Relaxed structures from a DFT study of Y on Al's site in AlSb (F-43m)

They can include metastable forms and reference structures, such as a clean host or a free molecule. Learned potentials proposed many of the starting structures, and made any amorphous part.

A periodic cell (Al26Sb27Y, charge -3, net moment 1 μB), relaxed in HSE06:
54
Lattice="9.2372 0 -9.2372 0 9.2372 -9.2372 9.2372 9.2372 0" pbc="T T T"
Al 12.188 12.184 -18.421
Al 15.285 15.399 -18.287
Sb 10.504 10.524 -17.213
Sb 13.78 13.748 -16.934
Sb 16.977 16.997 -16.892
Al 12.201 9.348 -15.515
Al 9.291 12.181 -15.528
Al 9.207 6.19 -15.38
Al 12.333 15.365 -15.387
Al 15.4 18.448 -15.382
Sb 10.802 7.73 -13.857
Sb 13.821 10.769 -13.899
Sb 10.792 13.737 -13.941
Sb 13.854 16.937 -13.851
Sb 7.696 10.811 -13.847
Sb 16.952 13.866 -13.839
Al 9.448 15.363 -12.403
Al 9.224 3.095 -12.278
Al 6.168 6.168 -12.303
Al 12.359 6.244 -12.251
Al 3.091 9.21 -12.296
Al 9.254 9.265 -12.311
Al 15.419 9.459 -12.276
Al 12.343 12.301 -12.302
Al 6.219 12.387 -12.257
Sb 10.816 4.641 -10.77
Sb 7.72 7.713 -10.755
Sb 4.634 10.814 -10.773
Sb 13.868 13.865 -10.76
Sb 13.827 7.827 -10.68
Sb 10.799 10.789 -10.728
Sb 7.786 13.903 -10.713
Sb 10.805 16.993 -10.728
Sb 17.112 10.856 -10.604
Al 6.189 3.088 -9.256
Al 3.094 6.19 -9.263
Al 9.26 6.149 -9.21
Al 6.168 9.266 -9.216
Al 9.289 12.353 -9.196
Al 12.335 9.272 -9.146
Sb 7.699 4.635 -7.661
Sb 4.624 7.728 -7.668
Sb 10.804 7.703 -7.663
Sb 7.754 10.79 -7.673
Sb 10.818 13.903 -7.653
Sb 13.886 10.839 -7.646
Al 3.135 3.143 -6.096
Al 6.226 6.24 -6.107
Al 9.322 9.263 -6.124
Al 6.178 12.309 -6.139
Sb 4.675 4.71 -4.555
Sb 7.814 7.793 -4.618
Sb 10.825 10.835 -4.579
Y 7.82 7.864 -1.4

A periodic cell (Al26Sb27Y, charge -2), relaxed in HSE06:
54
Lattice="9.2372 0 -9.2372 0 9.2372 -9.2372 9.2372 9.2372 0" pbc="T T T"
Al 12.179 12.171 -18.426
Al 15.227 15.415 -18.253
Sb 10.5 10.512 -17.217
Sb 13.775 13.711 -16.923
Sb 16.963 16.975 -16.884
Al 12.201 9.351 -15.518
Al 9.281 12.168 -15.544
Al 9.221 6.196 -15.363
Al 12.342 15.35 -15.393
Al 15.387 18.456 -15.381
Sb 10.824 13.688 -13.967
Sb 10.804 7.743 -13.854
Sb 13.829 10.754 -13.896
Sb 13.853 16.933 -13.855
Sb 7.697 10.809 -13.847
Sb 16.951 13.869 -13.837
Al 9.502 15.338 -12.461
Al 9.24 3.116 -12.282
Al 6.168 6.171 -12.303
Al 12.344 6.239 -12.262
Al 3.093 9.214 -12.306
Al 9.247 9.264 -12.309
Al 12.364 12.286 -12.295
Al 6.211 12.393 -12.264
Al 15.412 9.46 -12.249
Sb 10.82 4.646 -10.762
Sb 7.718 7.714 -10.756
Sb 4.636 10.81 -10.772
Sb 13.868 13.87 -10.762
Sb 10.805 16.958 -10.754
Sb 13.812 7.801 -10.671
Sb 10.794 10.787 -10.733
Sb 7.775 13.975 -10.73
Sb 17.12 10.899 -10.603
Al 3.105 6.193 -9.252
Al 6.181 3.105 -9.245
Al 9.257 6.153 -9.211
Al 6.17 9.263 -9.22
Al 9.282 12.364 -9.204
Al 12.33 9.282 -9.132
Sb 7.701 4.641 -7.657
Sb 4.628 7.739 -7.666
Sb 10.805 7.696 -7.66
Sb 7.751 10.788 -7.677
Sb 10.81 13.916 -7.659
Sb 13.881 10.849 -7.644
Al 3.123 3.151 -6.099
Al 6.219 6.243 -6.111
Al 9.328 9.262 -6.124
Al 6.188 12.299 -6.125
Sb 4.667 4.717 -4.561
Sb 7.835 7.755 -4.599
Sb 10.821 10.836 -4.578
Y 7.842 7.908 -1.379

A periodic cell (Al26Sb27Y, charge +2), relaxed in DD-RSH-CAM:
54
Lattice="9.2372 0 -9.2372 0 9.2372 -9.2372 9.2372 9.2372 0" pbc="T T T"
Sb 10.6 10.466 -17.118
Sb 13.759 13.729 -16.951
Sb 16.372 16.834 -16.378
Al 9.255 12.163 -15.525
Al 12.285 9.264 -15.435
Al 15.372 12.306 -15.378
Al 9.149 6.212 -15.208
Sb 10.767 13.733 -13.962
Sb 13.852 10.733 -13.865
Sb 13.86 16.79 -13.869
Sb 10.777 7.76 -13.806
Sb 16.943 13.728 -13.764
Sb 7.722 10.916 -13.726
Al 12.266 6.163 -12.275
Al 9.235 9.274 -12.262
Al 15.418 9.263 -12.296
Al 12.336 12.308 -12.349
Al 6.234 6.107 -12.248
Sb 11.334 16.84 -11.344
Sb 10.761 4.552 -10.768
Sb 7.729 7.701 -10.752
Sb 13.798 7.755 -10.784
Sb 4.76 10.918 -10.756
Sb 10.756 10.87 -10.764
Sb 13.949 13.734 -10.779
Sb 7.792 14.154 -10.691
Sb 17.097 10.472 -10.615
Al 3.269 6.217 -9.329
Al 15.512 12.17 -9.263
Y 9.228 17.29 -9.252
Al 9.237 6.1 -9.244
Al 15.206 6.208 -9.161
Al 6.223 9.276 -9.243
Al 12.257 9.274 -9.243
Al 2.957 12.161 -9.227
Al 9.239 12.435 -9.242
Sb 10.681 14.162 -7.798
Sb 7.712 4.554 -7.719
Sb 10.745 7.702 -7.737
Sb 4.678 7.761 -7.702
Sb 7.723 10.869 -7.72
Sb 13.715 10.921 -7.731
Al 3.017 3.344 -6.226
Al 12.241 6.105 -6.244
Al 6.207 6.166 -6.212
Al 9.243 9.274 -6.22
Al 5.943 0.4 -5.954
Sb 10.759 10.916 -4.761
Sb 7.698 7.758 -4.679
Sb 4.619 4.745 -4.625
Al 3.303 0.394 -3.301
Al 9.324 6.21 -3.276
Al 6.219 3.339 -3.027
Al 9.22 12.162 -2.965

A periodic cell (Al26Sb27Y, charge +1, net moment 1 μB), relaxed in DD-RSH-CAM:
54
Lattice="9.2372 0 -9.2372 0 9.2372 -9.2372 9.2372 9.2372 0" pbc="T T T"
Al 12.223 12.233 -18.458
Sb 10.642 10.595 -17.075
Sb 13.77 13.777 -16.933
Sb 16.545 16.729 -16.508
Al 9.257 12.231 -15.49
Al 12.277 9.271 -15.435
Al 15.379 12.323 -15.38
Al 9.234 6.144 -15.258
Sb 13.835 10.76 -13.876
Sb 10.779 13.778 -13.943
Sb 13.853 16.931 -13.859
Sb 10.786 7.743 -13.82
Sb 7.724 10.866 -13.791
Sb 16.925 13.799 -13.786
Al 9.234 3.045 -12.256
Al 6.181 6.175 -12.29
Al 12.305 6.179 -12.284
Al 9.237 9.268 -12.287
Al 15.398 9.287 -12.312
Al 12.33 12.323 -12.333
Sb 11.206 16.727 -11.165
Sb 10.774 4.616 -10.76
Sb 7.712 7.72 -10.761
Sb 13.844 7.746 -10.766
Sb 10.776 10.829 -10.769
Sb 13.923 13.798 -10.785
Sb 16.985 10.715 -10.721
Sb 4.687 10.868 -10.749
Sb 7.754 13.996 -10.721
Y 9.123 17.707 -9.353
Al 6.215 3.048 -9.236
Al 3.216 6.144 -9.235
Al 15.27 6.142 -9.199
Al 9.241 6.16 -9.233
Al 6.188 9.269 -9.234
Al 12.298 9.273 -9.229
Al 9.248 12.365 -9.225
Sb 7.716 4.616 -7.698
Sb 4.657 7.742 -7.685
Sb 10.768 7.724 -7.706
Sb 7.707 10.829 -7.695
Sb 13.802 10.865 -7.709
Sb 10.747 13.981 -7.725
Al 3.064 3.204 -6.17
Al 6.193 6.179 -6.165
Al 12.292 6.165 -6.184
Al 9.247 9.273 -6.173
Al 6.053 0.214 -6.041
Sb 10.766 10.863 -4.667
Sb 4.628 4.693 -4.609
Sb 7.71 7.746 -4.626
Al 3.199 0.214 -3.18
Al 9.279 6.141 -3.204
Al 6.193 3.213 -3.045

A periodic cell (Al26Sb27Y), relaxed in DD-RSH-CAM:
54
Lattice="9.2372 0 -9.2372 0 9.2372 -9.2372 9.2372 9.2372 0" pbc="T T T"
Al 12.151 12.148 -18.425
Al 15.308 15.322 -18.267
Sb 10.433 10.465 -17.279
Sb 13.723 13.728 -16.928
Sb 16.887 16.891 -16.736
Al 12.14 9.318 -15.572
Al 9.287 12.15 -15.56
Al 15.392 12.324 -15.387
Al 12.317 15.388 -15.393
Al 9.269 6.138 -15.309
Al 6.143 9.274 -15.307
Sb 13.729 10.787 -13.983
Sb 10.782 13.731 -13.986
Sb 10.816 7.743 -13.838
Sb 7.731 10.828 -13.821
Sb 16.931 13.851 -13.837
Sb 13.861 16.923 -13.847
Al 15.333 9.473 -12.378
Al 9.447 15.327 -12.399
Al 9.277 3.151 -12.313
Al 6.179 6.169 -12.294
Al 12.369 6.217 -12.278
Al 3.165 9.275 -12.328
Al 9.251 9.251 -12.298
Al 12.323 12.324 -12.321
Al 6.201 12.386 -12.274
Sb 7.716 7.714 -10.758
Sb 10.796 10.797 -10.756
Sb 16.931 10.948 -10.776
Sb 13.872 13.851 -10.78
Sb 10.973 16.895 -10.817
Sb 10.829 4.657 -10.743
Sb 13.952 7.76 -10.72
Sb 4.655 10.829 -10.742
Sb 7.757 13.959 -10.717
Al 6.158 3.153 -9.195
Al 3.165 6.138 -9.203
Al 9.255 6.174 -9.219
Al 6.177 9.252 -9.223
Al 12.352 9.286 -9.189
Al 9.285 12.347 -9.19
Sb 4.638 7.744 -7.657
Sb 10.794 7.725 -7.68
Sb 7.72 10.798 -7.678
Sb 13.892 10.819 -7.653
Sb 10.816 13.894 -7.658
Sb 7.732 4.657 -7.644
Al 3.119 3.12 -6.117
Al 6.198 6.218 -6.105
Al 9.286 9.286 -6.122
Sb 4.658 4.674 -4.58
Sb 10.82 10.82 -4.58
Sb 7.755 7.762 -4.521
Y 8.142 8.1 -1.091

A periodic cell (Al26Sb27Y, charge -1, net moment 1 μB), relaxed in DD-RSH-CAM:
54
Lattice="9.2372 0 -9.2372 0 9.2372 -9.2372 9.2372 9.2372 0" pbc="T T T"
Al 12.169 12.164 -18.427
Al 15.271 15.352 -18.246
Sb 10.48 10.502 -17.234
Sb 13.752 13.706 -16.914
Sb 16.932 16.952 -16.837
Al 12.178 9.345 -15.535
Al 9.283 12.164 -15.546
Al 6.146 9.237 -15.35
Al 15.412 12.305 -15.361
Al 12.329 15.362 -15.39
Al 9.235 6.183 -15.347
Sb 10.803 13.706 -13.97
Sb 13.797 10.753 -13.919
Sb 13.854 16.922 -13.851
Sb 10.807 7.746 -13.849
Sb 7.71 10.812 -13.838
Sb 16.948 13.862 -13.837
Al 9.475 15.341 -12.435
Al 9.257 3.135 -12.286
Al 6.174 6.167 -12.3
Al 12.353 6.234 -12.273
Al 3.121 9.236 -12.318
Al 9.249 9.259 -12.303
Al 15.412 9.472 -12.29
Al 12.352 12.304 -12.306
Al 6.197 12.378 -12.278
Sb 10.83 4.656 -10.753
Sb 7.716 7.713 -10.758
Sb 4.64 10.812 -10.762
Sb 13.872 13.862 -10.765
Sb 10.868 16.95 -10.772
Sb 13.881 7.771 -10.696
Sb 10.796 10.795 -10.744
Sb 17.058 10.915 -10.653
Sb 7.748 13.951 -10.73
Al 6.181 3.132 -9.218
Al 3.126 6.18 -9.237
Al 9.257 6.165 -9.216
Al 6.174 9.259 -9.222
Al 12.342 9.283 -9.161
Al 9.283 12.36 -9.193
Sb 4.627 7.746 -7.666
Sb 10.805 7.709 -7.669
Sb 7.736 10.793 -7.677
Sb 10.812 13.916 -7.66
Sb 7.717 4.655 -7.646
Sb 13.889 10.836 -7.649
Al 3.117 3.141 -6.114
Al 6.202 6.235 -6.116
Al 9.313 9.277 -6.126
Sb 4.661 4.697 -4.574
Sb 7.784 7.764 -4.579
Sb 10.822 10.833 -4.577
Y 7.936 7.957 -1.295

A periodic cell (Al26Sb27Y, charge -2, net moment 2 μB), relaxed in DD-RSH-CAM:
54
Lattice="9.2372 0 -9.2372 0 9.2372 -9.2372 9.2372 9.2372 0" pbc="T T T"
Al 12.179 12.178 -18.414
Al 15.329 15.346 -18.274
Sb 10.476 10.51 -17.239
Sb 13.758 13.749 -16.922
Sb 16.965 16.986 -16.862
Al 12.175 9.34 -15.538
Al 9.298 12.178 -15.534
Al 9.217 6.177 -15.367
Al 6.169 9.227 -15.359
Al 15.404 12.319 -15.375
Al 12.325 15.386 -15.381
Sb 10.803 7.731 -13.855
Sb 13.783 10.773 -13.928
Sb 10.782 13.752 -13.949
Sb 7.708 10.82 -13.842
Sb 16.95 13.858 -13.833
Sb 13.863 16.935 -13.844
Al 9.446 15.357 -12.37
Al 9.239 3.108 -12.275
Al 6.174 6.165 -12.298
Al 12.364 6.235 -12.265
Al 3.119 9.231 -12.297
Al 9.252 9.261 -12.311
Al 15.404 9.488 -12.309
Al 12.335 12.321 -12.31
Al 6.205 12.377 -12.27
Sb 10.823 4.65 -10.759
Sb 7.718 7.716 -10.757
Sb 4.639 10.823 -10.761
Sb 13.874 13.859 -10.761
Sb 13.89 7.793 -10.705
Sb 10.799 10.794 -10.744
Sb 7.761 13.883 -10.706
Sb 10.85 17.003 -10.732
Sb 17.075 10.851 -10.636
Al 3.107 6.181 -9.255
Al 6.195 3.106 -9.237
Al 9.259 6.164 -9.215
Al 6.168 9.261 -9.219
Al 12.348 9.277 -9.178
Al 9.29 12.345 -9.187
Sb 7.714 4.648 -7.652
Sb 4.623 7.731 -7.669
Sb 10.801 7.72 -7.673
Sb 7.737 10.793 -7.673
Sb 13.896 10.825 -7.653
Sb 10.817 13.904 -7.658
Al 3.124 3.13 -6.113
Al 6.21 6.232 -6.109
Al 9.303 9.277 -6.12
Sb 4.666 4.688 -4.57
Sb 7.769 7.794 -4.584
Sb 10.825 10.828 -4.573
Y 7.885 7.879 -1.35

A periodic cell (Al26Sb27Y, charge -4, net moment 2 μB), relaxed in DD-RSH-CAM:
54
Lattice="9.2372 0 -9.2372 0 9.2372 -9.2372 9.2372 9.2372 0" pbc="T T T"
Al 15.428 15.419 -18.338
Y 9.75 9.887 -17.941
Sb 13.78 13.727 -17.081
Sb 17.007 17.044 -16.955
Sb 11.61 11.168 -16.083
Al 15.234 12.22 -15.352
Al 12.267 15.223 -15.445
Al 15.381 18.412 -15.4
Al 9.161 6.227 -15.346
Sb 13.803 10.503 -13.91
Sb 10.637 13.735 -13.919
Sb 16.854 13.82 -13.927
Sb 13.779 16.872 -13.931
Sb 10.755 7.671 -13.755
Sb 7.641 10.768 -13.84
Al 12.367 12.222 -12.475
Al 15.355 15.364 -12.363
Al 9.179 3.148 -12.322
Al 9.222 9.266 -12.297
Al 6.212 12.349 -12.263
Al 9.382 15.432 -12.274
Al 12.315 18.416 -12.328
Al 12.361 6.218 -12.243
Al 15.479 9.387 -12.235
Sb 13.792 13.826 -10.856
Sb 10.776 4.664 -10.784
Sb 7.664 7.7 -10.808
Sb 4.635 10.773 -10.829
Sb 10.797 10.824 -10.776
Sb 13.958 7.75 -10.721
Sb 17.013 10.865 -10.702
Sb 7.745 13.95 -10.733
Sb 10.763 17.057 -10.692
Al 6.156 3.146 -9.296
Al 3.136 6.232 -9.311
Al 9.224 6.197 -9.251
Al 6.177 9.268 -9.251
Al 12.341 9.267 -9.224
Al 9.283 12.381 -9.195
Sb 7.685 4.669 -7.697
Sb 4.717 7.682 -7.71
Sb 10.795 7.704 -7.682
Sb 7.704 10.824 -7.678
Sb 13.882 10.832 -7.678
Sb 10.806 13.996 -7.672
Al 2.244 8.378 -6.987
Al 9.142 2.848 -6.372
Al 3.088 3.152 -6.152
Al 6.232 6.224 -6.11
Al 9.256 9.268 -6.134
Sb 4.661 4.675 -4.577
Sb 10.8 10.834 -4.592
Sb 7.76 7.753 -4.514
Al 2.846 2.828 -0.089

A periodic cell (Al26Sb27Y, charge -3, net moment 1 μB), relaxed in DD-RSH-CAM:
54
Lattice="9.2372 0 -9.2372 0 9.2372 -9.2372 9.2372 9.2372 0" pbc="T T T"
Al 12.183 12.178 -18.422
Al 15.286 15.396 -18.284
Sb 10.488 10.512 -17.228
Sb 13.776 13.745 -16.936
Sb 16.985 17.003 -16.894
Al 12.194 9.349 -15.522
Al 9.289 12.175 -15.533
Al 9.209 6.189 -15.378
Al 12.334 15.363 -15.386
Al 15.4 18.449 -15.381
Sb 10.803 7.731 -13.858
Sb 13.816 10.769 -13.905
Sb 10.789 13.734 -13.945
Sb 13.854 16.937 -13.852
Sb 7.696 10.813 -13.847
Sb 16.952 13.866 -13.838
Al 9.453 15.361 -12.401
Al 9.226 3.095 -12.278
Al 6.168 6.169 -12.303
Al 12.361 6.245 -12.253
Al 3.092 9.211 -12.295
Al 9.253 9.265 -12.312
Al 15.419 9.47 -12.277
Al 12.342 12.302 -12.302
Al 6.22 12.389 -12.256
Sb 10.818 4.642 -10.77
Sb 7.72 7.713 -10.754
Sb 4.635 10.816 -10.773
Sb 13.868 13.865 -10.76
Sb 13.835 7.829 -10.684
Sb 10.798 10.789 -10.729
Sb 7.787 13.908 -10.71
Sb 10.803 17 -10.719
Sb 17.123 10.852 -10.594
Al 6.189 3.088 -9.254
Al 3.095 6.189 -9.261
Al 9.26 6.148 -9.21
Al 6.168 9.265 -9.216
Al 9.29 12.353 -9.194
Al 12.335 9.273 -9.147
Sb 7.699 4.636 -7.659
Sb 4.623 7.73 -7.667
Sb 10.804 7.702 -7.663
Sb 7.754 10.79 -7.674
Sb 10.819 13.903 -7.652
Sb 13.885 10.84 -7.646
Al 3.135 3.143 -6.096
Al 6.224 6.24 -6.106
Al 9.322 9.263 -6.124
Al 6.178 12.31 -6.14
Sb 4.675 4.71 -4.555
Sb 7.809 7.795 -4.61
Sb 10.825 10.835 -4.579
Y 7.822 7.862 -1.399

A periodic cell (Al26Sb27Y, charge -2), relaxed in DD-RSH-CAM:
54
Lattice="9.2372 0 -9.2372 0 9.2372 -9.2372 9.2372 9.2372 0" pbc="T T T"
Al 12.175 12.166 -18.428
Al 15.229 15.413 -18.252
Sb 10.484 10.502 -17.232
Sb 13.772 13.709 -16.926
Sb 16.971 16.982 -16.885
Al 12.194 9.353 -15.525
Al 9.279 12.163 -15.548
Al 9.223 6.195 -15.361
Al 12.342 15.348 -15.393
Al 15.386 18.457 -15.381
Sb 10.82 13.686 -13.97
Sb 10.805 7.745 -13.854
Sb 13.824 10.754 -13.902
Sb 13.852 16.934 -13.856
Sb 7.696 10.81 -13.846
Sb 16.95 13.869 -13.837
Al 9.504 15.338 -12.457
Al 9.241 3.115 -12.281
Al 6.168 6.173 -12.303
Al 12.347 6.24 -12.263
Al 3.095 9.216 -12.305
Al 9.247 9.263 -12.309
Al 15.413 9.468 -12.251
Al 12.362 12.287 -12.296
Al 6.213 12.395 -12.263
Sb 10.822 4.647 -10.762
Sb 7.719 7.714 -10.755
Sb 4.637 10.812 -10.772
Sb 13.869 13.87 -10.763
Sb 13.819 7.806 -10.675
Sb 10.794 10.787 -10.733
Sb 7.777 13.975 -10.727
Sb 10.805 16.964 -10.744
Sb 17.132 10.892 -10.591
Al 3.107 6.192 -9.25
Al 6.181 3.104 -9.245
Al 9.257 6.152 -9.211
Al 6.17 9.263 -9.221
Al 9.284 12.363 -9.202
Al 12.33 9.283 -9.133
Sb 7.701 4.642 -7.657
Sb 4.628 7.741 -7.665
Sb 10.805 7.695 -7.66
Sb 7.751 10.788 -7.677
Sb 10.81 13.916 -7.658
Sb 13.88 10.851 -7.643
Al 3.123 3.151 -6.098
Al 6.217 6.244 -6.109
Al 9.327 9.263 -6.123
Al 6.187 12.3 -6.126
Sb 4.668 4.717 -4.56
Sb 7.83 7.758 -4.593
Sb 10.821 10.836 -4.577
Y 7.843 7.9 -1.379
